Relaxed structures: Cs2ZrI6

In Cs2ZrI6, one Zr atom in 4 was replaced by Ti, Sb or Ta. All runs used one cell of 36 atoms, in which the atoms and the lattice relaxed.

Cs2ZrI6 (Fm-3m), relaxed in r2SCAN (VASP):
{"group": "Fm-3m", "cell": {"a": 11.824}, "sites": [["Cs", "8c", 0.25, 0.25, 0.25], ["I", "24e", 0, 0, 0.2431], ["Zr", "4a", 0, 0, 0]]}

Ti substituting for Zr in Cs2ZrI6 (Fm-3m), 1 in 4, relaxed in r2SCAN (VASP):
{"group": "Pm-3m", "cell": {"a": 11.779}, "sites": [["Cs", "8g", 0.2491, 0.2491, 0.2491], ["I", "6e", 0, 0, 0.2352], ["I", "6f", 0.2437, 0.5, 0.5], ["I", "12h", 0, 0.2558, 0.5], ["Ti", "1a", 0, 0, 0], ["Zr", "3c", 0, 0.5, 0.5]]}

Ti substituting for Zr in Cs2ZrI6 (Fm-3m), 1 in 4, relaxed in PBEsol (VASP):
{"group": "Pm-3m", "cell": {"a": 11.493}, "sites": [["Cs", "8g", 0.2491, 0.2491, 0.2491], ["I", "6e", 0, 0, 0.2386], ["I", "6f", 0.2474, 0.5, 0.5], ["I", "12h", 0, 0.2521, 0.5], ["Ti", "1a", 0, 0, 0], ["Zr", "3c", 0, 0.5, 0.5]]}

Sb substituting for Zr in Cs2ZrI6 (Fm-3m), 1 in 4, spin-polarized, relaxed in r2SCAN (VASP):
{"group": "Pm-3m", "cell": {"a": 11.838}, "sites": [["Cs", "8g", 0.2498, 0.2498, 0.2498], ["I", "6e", 0, 0, 0.2481], ["I", "6f", 0.2428, 0.5, 0.5], ["I", "12h", 0, 0.257, 0.5], ["Sb", "1a", 0, 0, 0], ["Zr", "3c", 0, 0.5, 0.5]]}

Sb substituting for Zr in Cs2ZrI6 (Fm-3m), 1 in 4, spin-polarized, relaxed in PBEsol (VASP):
{"group": "Pm-3m", "cell": {"a": 11.544}, "sites": [["Cs", "8g", 0.2495, 0.2495, 0.2495], ["I", "6e", 0, 0, 0.253], ["I", "6f", 0.2465, 0.5, 0.5], ["I", "12h", 0, 0.2533, 0.5], ["Sb", "1a", 0, 0, 0], ["Zr", "3c", 0, 0.5, 0.5]]}

Ta substituting for Zr in Cs2ZrI6 (Fm-3m), 1 in 4, spin-polarized, relaxed in r2SCAN (VASP):
{"group": "Pm-3m", "cell": {"a": 11.788}, "sites": [["Cs", "8g", 0.2499, 0.2499, 0.2499], ["I", "6e", 0, 0, 0.2376], ["I", "6f", 0.2437, 0.5, 0.5], ["I", "12h", 0, 0.256, 0.5], ["Ta", "1a", 0, 0, 0], ["Zr", "3c", 0, 0.5, 0.5]]}

Ta substituting for Zr in Cs2ZrI6 (Fm-3m), 1 in 4, spin-polarized, relaxed in PBEsol (VASP):
{"group": "Pm-3m", "cell": {"a": 11.497}, "sites": [["Cs", "8g", 0.2504, 0.2504, 0.2504], ["I", "6e", 0, 0, 0.2412], ["I", "6f", 0.2475, 0.5, 0.5], ["I", "12h", 0, 0.2522, 0.5], ["Ta", "1a", 0, 0, 0], ["Zr", "3c", 0, 0.5, 0.5]]}
